Relaxed structures: MnFeHfSi2

Films of MnFeHfSi2 with (100) faces were cut to different thicknesses. Each has the bulk's composition, and bare surfaces. The in-plane lattice was held at the bulk's, and all atoms relaxed.

The (100) surface of MnFeHfSi2 (I-4m2), 3.7 Å film, spin-polarized, relaxed in PBEsol:
10
Lattice="3.6947 0 0 0 9.9348 0 0 0 14.8473" pbc="T T F"
Si 1.847 8.824 5.845
Mn 0 7.436 6.306
Si 1.847 1.359 6.392
Fe 0 2.48 7.084
Hf 1.847 4.738 7.235
Hf 0 9.705 7.612
Fe 1.847 7.447 7.763
Mn 1.847 2.468 8.541
Si 0 6.327 8.455
Si 0 3.857 9.002

The (100) surface of MnFeHfSi2 (I-4m2), 5.5 Å film, spin-polarized, relaxed in PBEsol:
15
Lattice="3.6947 0 0 0 9.9348 0 0 0 16.6946" pbc="T T F"
Mn 0 7.319 6.318
Si 1.847 1.137 6.414
Si 1.847 8.718 6.43
Fe 0 2.431 6.717
Hf 1.847 5.122 6.73
Mn 1.847 2.473 8.347
Si 0 3.946 8.347
Si 0 6.286 8.347
Fe 1.847 7.485 8.347
Hf 0 9.833 8.347
Fe 0 2.431 9.978
Hf 1.847 5.122 9.964
Si 1.847 1.137 10.281
Si 1.847 8.718 10.265
Mn 0 7.319 10.377

The (100) surface of MnFeHfSi2 (I-4m2), 7.4 Å film, spin-polarized, relaxed in PBEsol:
20
Lattice="3.6947 0 0 0 9.9348 0 0 0 18.5419" pbc="T T F"
Si 1.847 1.219 6.29
Si 1.847 8.791 6.326
Mn 0 7.347 6.477
Fe 0 2.554 6.691
Hf 1.847 4.905 6.893
Hf 0 0.022 8.178
Mn 1.847 2.512 8.246
Fe 1.847 7.4 8.203
Si 0 6.143 8.475
Si 0 3.814 8.591
Si 1.847 8.781 9.951
Si 1.847 1.175 10.067
Fe 0 2.432 10.339
Mn 0 7.48 10.296
Hf 1.847 4.989 10.364
Hf 0 9.873 11.649
Fe 1.847 7.522 11.851
Mn 1.847 2.379 12.065
Si 0 3.824 12.216
Si 0 6.187 12.252
